Computed properties of Cu6Zn5Ge (P2/m)

The starting structure is a calculated one from the Alexandria database (agm006131356).

Method
We optimised the atoms and lattice with plane-wave r2SCAN in our DFT code, keeping the symmetry. For comparison we relaxed it with PBEsol (our DFT code) and the machine-learned potential PET-OMat-S.

Computing times, on virtual CPUs of a shared AMD EPYC server
Method | k-points | One run
r2SCAN (our DFT code) | 7×6×5 | 87 s on 1 CPU
r2SCAN (VASP) | 7×6×5 | not given
PBEsol (our DFT code) | 7×6×5 | 62 s on 1 CPU
r2SCAN (our DFT code, second run) | 7×6×5 | 72 s on 1 CPU
HSE06 (our DFT code) | 7×6×5 | 54 s on 8 CPUs
PET-OMat-S | n/a | under 1 s on 1 CPU
One run is the wall time to compute the 12-atom cell from scratch, at fixed geometry with those k-points, plus any analysis of its bands, orbitals and charges, which differs between methods.

The density of states is a broadened average over interpolated bands, and can be 20% or more from the value at the Fermi level itself.

Structure
data_Cu6Zn5Ge
_symmetry_space_group_name_H-M 'P2/m'
_symmetry_Int_Tables_number 10
_cell_length_a 4.455
_cell_length_b 5.342
_cell_length_c 6.59
_cell_angle_alpha 90
_cell_angle_beta 104.54
_cell_angle_gamma 90
loop_
_atom_site_label
_atom_site_fract_x
_atom_site_fract_y
_atom_site_fract_z
Cu1 0 0.2482 0
Cu2 0.237 0.248 0.6703
Zn1 0.5 0 0
Zn2 0.2549 0 0.3389
Zn3 0.2562 0.5 0.3425
Ge1 0.5 0.5 0

Stability
At 0 K, PBEsol finds no imaginary vibration at the zone centre.

Properties
Formation energy (eV/atom): r2SCAN gives −0.049, PBEsol gives −0.067, PET-OMat-S gives −0.056
Volume per atom (Å³): r2SCAN gives 12.65, PBEsol gives 12.50, PET-OMat-S gives 13.17
Bulk modulus (GPa): PBEsol gives 133, PET-OMat-S gives 105
Density of states within 0.4 eV of E_F (states/eV per atom): r2SCAN gives 0.25, PBEsol gives 0.26
Shear modulus (GPa): PBEsol gives 47, PET-OMat-S gives 41
Debye temperature from elasticity (K): PBEsol gives 335, PET-OMat-S gives 315
Highest phonon at Γ (cm⁻¹): PBEsol gives 225, PET-OMat-S gives 215

It has no band gap in r2SCAN. It has none in HSE06 either.